Relaxed structures: BiSbSe2Te

In a sheet of BiSbSe2Te, one Se atom in 8 (next to 1 Bi and 2 Sb) was replaced by S, As or I. All runs used one cell of 20 atoms, in which the atoms and the in-plane lattice relaxed.

A sheet of BiSbSe2Te, relaxed in LDA (VASP):
20
Lattice="0 -8.2066 0 7.121 4.1033 0 0 0 20.1974" pbc="T T F"
Se 1.275 -6.155 6.545
Se 4.649 -4.103 6.5
Se 1.275 -2.052 6.545
Se 4.649 0 6.5
Bi 5.926 -2.052 8
Bi 5.926 2.052 8
Sb 2.38 -4.103 8.06
Sb 2.38 0 8.06
Te 0 -4.103 10.099
Te 3.56 -2.052 10.099
Te 0 0 10.099
Te 3.56 2.052 10.099
Sb 4.741 -4.103 12.138
Sb 4.741 0 12.138
Bi 1.195 -6.155 12.198
Bi 1.195 -2.052 12.198
Se 2.472 -4.103 13.698
Se 5.846 -2.052 13.652
Se 2.472 0 13.698
Se 5.846 2.052 13.652

S substituting for Se (next to 1 Bi and 2 Sb) in a sheet of BiSbSe2Te, 1 in 8, relaxed in LDA (VASP):
20
Lattice="0 -8.1821 0 7.1044 4.091 0 0 0 20.1974" pbc="T T F"
Se 4.634 -4.092 6.481
Se 1.267 -2.046 6.526
Se 4.634 0.001 6.481
S 1.281 -6.137 6.716
Sb 2.359 -4.123 8.047
Bi 5.917 -2.046 7.998
Sb 2.359 0.032 8.047
Bi 5.916 2.046 7.961
Te 3.552 -2.046 10.075
Te 7.103 0.004 10.092
Te 3.561 2.046 10.094
Te 7.103 4.087 10.092
Sb 4.73 -4.083 12.135
Sb 4.73 -0.008 12.135
Bi 1.198 -6.137 12.18
Bi 1.19 -2.046 12.201
Se 2.471 -4.089 13.7
Se 5.836 -2.046 13.657
Se 2.471 -0.002 13.7
Se 5.836 2.046 13.656

As substituting for Se (next to 1 Bi and 2 Sb) in a sheet of BiSbSe2Te, 1 in 8, spin-polarized, relaxed in LDA (VASP):
20
Lattice="0 -8.1426 0 7.0954 4.0713 0 0 0 20.1974" pbc="T T F"
As 1.279 -6.107 6.472
Se 4.622 -4.09 6.487
Se 1.268 -2.036 6.545
Se 4.622 0.018 6.487
Bi 5.957 -2.036 7.932
Sb 2.35 -4.118 8.008
Sb 2.35 0.047 8.008
Bi 5.904 2.036 8.04
Te 3.527 -6.107 10.09
Te 7.087 -4.056 10.107
Te 3.543 -2.036 10.131
Te 7.087 -0.015 10.107
Bi 1.198 -6.107 12.248
Sb 4.728 -4.068 12.152
Bi 1.219 -2.036 12.17
Sb 4.728 -0.004 12.152
Se 2.464 -4.074 13.738
Se 5.824 -2.036 13.693
Se 2.464 0.002 13.738
Se 5.829 2.036 13.669

I substituting for Se (next to 1 Bi and 2 Sb) in a sheet of BiSbSe2Te, 1 in 8, relaxed in LDA (VASP):
20
Lattice="0 -8.4472 0 7.2328 4.2236 0 0 0 20.1974" pbc="T T F"
I 1.274 -6.335 6.262
Se 4.734 -4.178 6.618
Se 4.734 -0.045 6.618
Se 1.368 -2.112 6.687
Bi 6.033 2.112 7.96
Bi 5.952 -2.112 8.092
Sb 2.481 -4.126 8.205
Sb 2.481 -0.098 8.205
Te 3.619 -2.112 10.08
Te 7.221 0.033 10.089
Te 3.649 2.112 10.091
Te 7.221 4.191 10.089
Bi 1.202 -6.335 12.053
Sb 4.823 -4.253 12.194
Bi 1.159 -2.112 12.216
Sb 4.823 0.029 12.194
Se 5.907 -2.112 13.53
Se 2.484 -4.23 13.581
Se 2.484 0.007 13.581
Se 5.911 2.112 13.626
